Relaxed structures: In4GaAl3Sb8

One point defect at a time was put into In4GaAl3Sb8: In vacancy (site 3 of 4); Sb vacancy (site 5 of 8). The perfect cell has 32 atoms. Its lattice was held, and the atoms relaxed.

In4GaAl3Sb8 (P1), relaxed in PBEsol:
32
Lattice="-7.412 2.2383 -0.0006 0 8.9532 0 -4.718 -2.2383 -15.2598" pbc="T T T"
In -12.114 4.479 -15.219
In -12.114 8.956 -15.219
Sb -11.374 2.24 -13.7
Sb -11.374 6.717 -13.7
Al -8.732 2.237 -13.312
Al -8.732 6.714 -13.312
Sb -8.01 -0.002 -12.009
Sb -8.01 4.475 -12.009
Ga -5.407 -0.002 -11.473
Ga -5.407 4.475 -11.473
Sb -4.804 2.236 -10.132
Sb -4.804 6.713 -10.132
In -9.454 4.477 -9.586
In -9.454 8.954 -9.586
Sb -8.827 2.238 -8.029
Sb -8.827 6.715 -8.029
In -6.049 2.241 -7.606
In -6.049 6.717 -7.606
Sb -5.311 4.478 -6.084
Sb -5.311 8.955 -6.084
Al -2.677 -0.001 -5.689
Al -2.677 4.476 -5.689
Sb -1.96 2.237 -4.384
Sb -1.96 6.714 -4.384
Al -6.757 4.475 -3.84
Al -6.757 8.952 -3.84
Sb -6.154 2.237 -2.489
Sb -6.154 6.713 -2.489
In -3.391 2.24 -1.952
In -3.391 6.716 -1.952
Sb -2.76 4.477 -0.396
Sb -2.76 8.954 -0.396

A neutral In vacancy (site 3 of 4) in In4GaAl3Sb8 (P1), 32-atom cell, relaxed in PBEsol:
31
Lattice="-7.412 2.2383 -0.0006 0 8.9532 0 -4.718 -2.2383 -15.2598" pbc="T T T"
In -12.068 0.001 -15.194
In -4.695 2.212 -15.171
Sb -11.341 6.701 -13.655
Sb -11.36 2.221 -13.599
Al -8.695 6.751 -13.194
Al -8.696 2.134 -13.106
Sb -7.962 4.47 -11.924
Sb -8.119 -0.084 -11.58
Ga -5.333 4.535 -11.364
Ga -5.405 -0.113 -11.322
Sb -4.756 2.215 -10.107
Sb -4.357 6.691 -10.026
In -9.399 4.494 -9.441
Sb -8.939 7.154 -8.4
Sb -8.96 1.895 -8.279
In -6.147 6.775 -7.796
In -6.21 2.224 -7.662
Sb -5.388 4.527 -6.213
Sb -5.335 8.947 -6.146
Al -2.691 4.558 -5.913
Al -2.667 -0.019 -5.83
Sb -1.981 2.284 -4.543
Sb -2.012 6.716 -4.4
Al -6.776 4.497 -3.904
Al -6.784 8.945 -3.881
Sb -6.164 2.248 -2.528
Sb -6.166 6.712 -2.485
In -3.372 2.251 -2.023
In -3.398 6.701 -1.874
Sb -2.736 8.998 -0.355
Sb -2.779 4.42 -0.3

A neutral Sb vacancy (site 5 of 8) in In4GaAl3Sb8 (P1), 32-atom cell, relaxed in PBEsol:
31
Lattice="-7.412 2.2383 -0.0006 0 8.9532 0 -4.718 -2.2383 -15.2598" pbc="T T T"
In -12.1 4.369 -15.189
Sb -11.512 1.945 -13.89
Sb -11.453 6.764 -13.854
Al -8.736 7.024 -13.65
Al -8.819 2.289 -13.419
Sb -8.087 4.675 -12.279
Sb -8.036 0.106 -12.016
Ga -5.394 0.016 -11.581
Ga -5.455 4.523 -11.576
Sb -4.81 2.279 -10.228
Sb -4.852 6.731 -10.157
In -9.425 4.605 -9.715
In -9.495 8.944 -9.536
Sb -8.795 2.33 -8.103
Sb -8.83 6.71 -7.919
In -6.005 2.24 -7.644
In -6.014 6.713 -7.572
Sb -5.203 8.973 -6.096
Sb -5.299 4.452 -6.029
Al -2.547 0.075 -5.662
Al -2.664 4.373 -5.495
Sb -1.858 6.725 -4.4
Sb -1.978 2.159 -4
Al -6.646 8.969 -3.835
Al -6.656 4.497 -3.708
Sb -6.131 2.201 -2.367
Sb -5.935 6.793 -2.389
In -3.072 6.933 -1.812
In -3.42 1.726 -1.298
Sb -2.741 4.43 -0.45
In -0.699 8.683 -0.273
